Computed properties of CaAgGaSb2 (P3m1)

The starting structure is that of CaZn2Sb2 (P-3m1), with Zn replaced by equal parts of Ag and Ga in one ordered arrangement.

The geometry is from PBEsol (VASP, 450 eV cutoff) under symmetry constraints. Values from the machine-learned potential SevenNet-0 follow a separate relaxation.

Computing times, on virtual CPUs of a shared server
Method | k-points | One run
PBEsol (VASP) | 9×9×5 | 2.4 min on 1 CPU
SCAN (VASP) | 9×9×5 | 13 min on 1 CPU
SevenNet-0 | n/a | under 1 s on 1 CPU
One run is the wall time to compute the 5-atom cell from scratch, at fixed geometry with those k-points, plus any analysis of its bands, orbitals and charges, which differs between methods.

The density of states is a broadened average over interpolated bands, and can be 20% or more from the value at the Fermi level itself. The k-mesh alone can make changes of about 3% in the density of states, so its trend here is hardly resolved.

Trigonal, P3m1 (No. 156), with a = 4.527 Å, c = 7.360 Å
Ca 1a (0, 0, 0.025)
Ga 1b (1/3, 2/3, 0.616)
Ag 1c (2/3, 1/3, 0.353)
Sb 1b (1/3, 2/3, 0.251), 1c (2/3, 1/3, 0.756)

Property | PBEsol | SevenNet-0
Formation energy (eV/atom) | −0.340 | −0.403
Volume per atom (Å³) | 26.13 | 27.81
Bulk modulus (GPa) | n/a | 36
Density of states at E_F (states/eV per atom) | 0.29 | n/a

It has no band gap in PBEsol.

At 0 K, SevenNet-0 finds no imaginary vibration in a supercell of 40 atoms.